Relaxed structures: Ga5AlN2As4

One point defect at a time was put into Ga5AlN2As4: As vacancy (site 3 of 4); Ga-on-As antisite (site 3 of 4). The perfect cell has 48 atoms. Its lattice was held, and the atoms relaxed.

Ga5AlN2As4 (P3m1), relaxed in PBEsol:
{"group": "P3m1", "cell": {"a": 3.746, "c": 18.484}, "sites": [["Al", "1b", "1/3", "2/3", 0.3169], ["As", "1a", 0, 0, 0.2653], ["As", "1a", 0, 0, 0.8152], ["As", "1b", "1/3", "2/3", 0.4494], ["As", "1c", "2/3", "1/3", 0.6325], ["Ga", "1a", 0, 0, 0.1333], ["Ga", "1a", 0, 0, 0.6847], ["Ga", "1b", "1/3", "2/3", 0.8692], ["Ga", "1c", "2/3", "1/3", 0.0018], ["Ga", "1c", "2/3", "1/3", 0.5013], ["N", "1b", "1/3", "2/3", 0.9739], ["N", "1c", "2/3", "1/3", 0.1064]]}

A neutral As vacancy (site 3 of 4) in Ga5AlN2As4 (P3m1), 48-atom cell, relaxed in PBEsol:
{"group": "P3m1", "cell": {"a": 7.493, "c": 18.484}, "sites": [["Al", "1b", "1/3", "2/3", 0.3175], ["Al", "3d", 0.327, 0.1635, 0.3223], ["As", "1b", "1/3", "2/3", 0.4496], ["As", "1c", "2/3", "1/3", 0.2727], ["As", "1c", "2/3", "1/3", 0.8126], ["As", "3d", 0.0032, 0.5016, 0.6301], ["As", "3d", 0.1652, 0.3305, 0.8084], ["As", "3d", 0.1659, 0.3318, 0.2659], ["As", "3d", 0.3009, 0.1505, 0.4562], ["Ga", "1a", 0, 0, 0.0009], ["Ga", "1a", 0, 0, 0.5472], ["Ga", "1b", "1/3", "2/3", 0.8653], ["Ga", "1c", "2/3", "1/3", 0.1366], ["Ga", "1c", "2/3", "1/3", 0.6807], ["Ga", "3d", 0.1493, 0.2986, 0.6742], ["Ga", "3d", 0.1666, 0.3331, 0.1335], ["Ga", "3d", 0.3305, 0.1652, 0.8674], ["Ga", "3d", 0.5003, 0.0005, 0.0011], ["Ga", "3d", 0.5048, 0.0096, 0.4986], ["N", "1a", 0, 0, 0.1053], ["N", "1b", "1/3", "2/3", 0.9705], ["N", "3d", 0.0008, 0.5004, 0.1061], ["N", "3d", 0.3329, 0.1665, 0.9723]]}

A neutral Ga-on-As antisite (site 3 of 4) in Ga5AlN2As4 (P3m1), 48-atom cell, relaxed in PBEsol:
{"group": "P3m1", "cell": {"a": 7.493, "c": 18.484}, "sites": [["Al", "1b", "1/3", "2/3", 0.3175], ["Al", "3d", 0.3369, 0.1684, 0.3154], ["As", "1b", "1/3", "2/3", 0.4499], ["As", "1c", "2/3", "1/3", 0.2621], ["As", "1c", "2/3", "1/3", 0.8141], ["As", "3d", 0.0045, 0.5022, 0.6332], ["As", "3d", 0.1668, 0.3336, 0.2654], ["As", "3d", 0.1676, 0.3353, 0.8172], ["As", "3d", 0.3361, 0.168, 0.4467], ["Ga", "1a", 0, 0, 0.0027], ["Ga", "1a", 0, 0, 0.4965], ["Ga", "1a", 0, 0, 0.623], ["Ga", "1b", "1/3", "2/3", 0.8721], ["Ga", "1c", "2/3", "1/3", 0.1324], ["Ga", "1c", "2/3", "1/3", 0.6823], ["Ga", "3d", 0.1606, 0.3213, 0.6874], ["Ga", "3d", 0.1672, 0.3344, 0.134], ["Ga", "3d", 0.3348, 0.1674, 0.8703], ["Ga", "3d", 0.5001, 0.0002, 0.0027], ["Ga", "3d", 0.5007, 0.0014, 0.5012], ["N", "1a", 0, 0, 0.1066], ["N", "1b", "1/3", "2/3", 0.9762], ["N", "3d", 0.0003, 0.5002, 0.1064], ["N", "3d", 0.3349, 0.1674, 0.975]]}

A neutral Ga-on-As antisite (site 3 of 4) in Ga5AlN2As4 (P3m1), 48-atom cell, relaxed in r2SCAN:
{"group": "P3m1", "cell": {"a": 7.518, "c": 18.422}, "sites": [["Al", "1c", "2/3", "1/3", 0.3172], ["Al", "3d", 0.1653, 0.3305, 0.3153], ["As", "1a", 0, 0, 0.2634], ["As", "1a", 0, 0, 0.8143], ["As", "1c", "2/3", "1/3", 0.4498], ["As", "3d", 0.166, 0.3319, 0.4468], ["As", "3d", 0.3363, 0.1682, 0.6327], ["As", "3d", 0.5002, 0.0004, 0.266], ["As", "3d", 0.5011, 0.0022, 0.8171], ["Ga", "1a", 0, 0, 0.1334], ["Ga", "1a", 0, 0, 0.6821], ["Ga", "1b", "1/3", "2/3", 0.0029], ["Ga", "1b", "1/3", "2/3", 0.4976], ["Ga", "1b", "1/3", "2/3", 0.6245], ["Ga", "1c", "2/3", "1/3", 0.8718], ["Ga", "3d", 0.0088, 0.5044, 0.6866], ["Ga", "3d", 0.1661, 0.3323, 0.8697], ["Ga", "3d", 0.3316, 0.1658, 0.5001], ["Ga", "3d", 0.333, 0.1665, 0.0029], ["Ga", "3d", 0.5005, 0.0011, 0.1346], ["N", "1b", "1/3", "2/3", 0.1068], ["N", "1c", "2/3", "1/3", 0.9761], ["N", "3d", 0.1659, 0.3319, 0.9746], ["N", "3d", 0.3335, 0.1668, 0.1067]]}
